Relaxed structures: ScInAlN3

Films of ScInAlN3 with (11-20) faces were cut to different thicknesses. Each has the bulk's composition, and bare surfaces. The in-plane lattice was held at the bulk's, and all atoms relaxed.

The (11-20) surface of ScInAlN3 (P3m1), 4.7 Å film, relaxed in PBE (Quantum ESPRESSO):
18
Lattice="7.6822 0 0 0 5.4533 0 0 0 16.1468" pbc="T T F"
In 5.1 1.084 6.28
N 3.732 2.887 6.488
Sc 2.431 4.667 6.545
N 1.148 0.964 6.601
N 6.761 4.259 6.677
Al 0.04 2.536 6.79
N 3.656 0.05 8.073
N 6.544 1.581 8.073
Sc 2.583 1.898 8.073
N 1.292 3.642 8.073
In 5.107 3.723 8.073
Al 0.009 5.394 8.073
Al 0.04 2.536 9.356
N 1.148 0.964 9.546
N 6.761 4.259 9.47
Sc 2.431 4.667 9.602
N 3.732 2.887 9.659
In 5.1 1.084 9.867

The (11-20) surface of ScInAlN3 (P3m1), 6.3 Å film, relaxed in PBE (Quantum ESPRESSO):
24
Lattice="7.6822 0 0 0 5.4533 0 0 0 17.7202" pbc="T T F"
In 5.024 1.126 6.366
N 3.74 2.863 6.477
N 6.685 4.158 6.505
Sc 2.518 4.632 6.506
N 1.208 1.035 6.586
Al 0.04 2.594 6.96
Al 0.012 5.369 7.504
N 3.741 0.076 7.939
N 6.512 1.44 7.924
N 1.281 3.769 7.921
Sc 2.501 1.9 7.991
In 5.149 3.757 7.966
Sc 2.501 4.626 9.729
N 1.281 1.043 9.799
In 5.149 1.03 9.754
N 3.741 2.803 9.781
N 6.512 4.167 9.796
Al 0.012 2.643 10.216
Al 0.04 5.321 10.76
N 1.208 3.761 11.134
N 3.74 0.136 11.243
N 6.685 1.432 11.215
Sc 2.518 1.906 11.214
In 5.024 3.853 11.354

The (11-20) surface of ScInAlN3 (P3m1), 7.9 Å film, relaxed in PBE (Quantum ESPRESSO):
30
Lattice="7.6822 0 0 0 5.4533 0 0 0 19.2937" pbc="T T F"
In 5.253 0.83 6.324
N 3.883 2.551 6.378
Sc 2.263 4.792 6.52
N 1.12 1.026 6.662
N 6.67 4.478 6.681
Al 0.036 2.669 6.921
In 5.089 3.587 7.906
N 3.674 5.402 7.934
Sc 2.602 1.893 7.971
N 1.233 3.68 8.048
Al 7.679 0.036 8.115
N 6.575 1.761 8.139
N 1.2 0.939 9.647
In 5.124 0.851 9.647
N 3.81 2.743 9.647
Al 7.676 2.692 9.647
N 6.636 4.544 9.647
Sc 2.474 4.615 9.647
Al 7.679 0.036 11.179
N 6.575 1.761 11.154
N 1.233 3.68 11.246
Sc 2.602 1.893 11.323
In 5.089 3.587 11.388
N 3.674 5.402 11.36
Al 0.036 2.669 12.373
N 1.12 1.026 12.631
N 6.67 4.478 12.613
Sc 2.263 4.792 12.774
N 3.883 2.551 12.915
In 5.253 0.83 12.969

The (11-20) surface of ScInAlN3 (P3m1), 9.4 Å film, relaxed in PBE (Quantum ESPRESSO):
36
Lattice="7.6822 0 0 0 5.4533 0 0 0 20.8671" pbc="T T F"
In 4.854 1.032 6.21
N 3.52 2.774 6.25
N 6.677 4.081 6.546
Sc 2.194 4.542 6.502
N 1.037 0.871 6.71
Al 7.614 2.456 6.978
In 4.948 3.648 7.671
N 3.612 5.426 7.74
N 6.302 1.401 7.786
Al 7.492 5.254 7.81
Sc 2.451 1.796 7.935
N 1.169 3.584 8.098
N 4.041 2.9 9.622
In 5.431 1.089 9.717
Sc 2.787 4.739 9.673
N 1.556 1.156 9.764
N 6.913 4.73 9.754
Al 0.384 3.053 9.906
Al 0.384 0.326 10.961
N 6.913 2.004 11.113
N 1.556 3.883 11.104
N 4.041 0.173 11.245
Sc 2.787 2.013 11.194
In 5.431 3.816 11.15
N 1.169 0.857 12.769
Sc 2.451 4.523 12.932
Al 7.492 2.528 13.057
N 3.612 2.699 13.127
N 6.302 4.127 13.081
In 4.948 0.921 13.196
Al 7.614 5.183 13.889
N 1.037 3.598 14.157
N 6.677 1.355 14.321
Sc 2.194 1.815 14.365
N 3.52 0.048 14.617
In 4.854 3.759 14.657
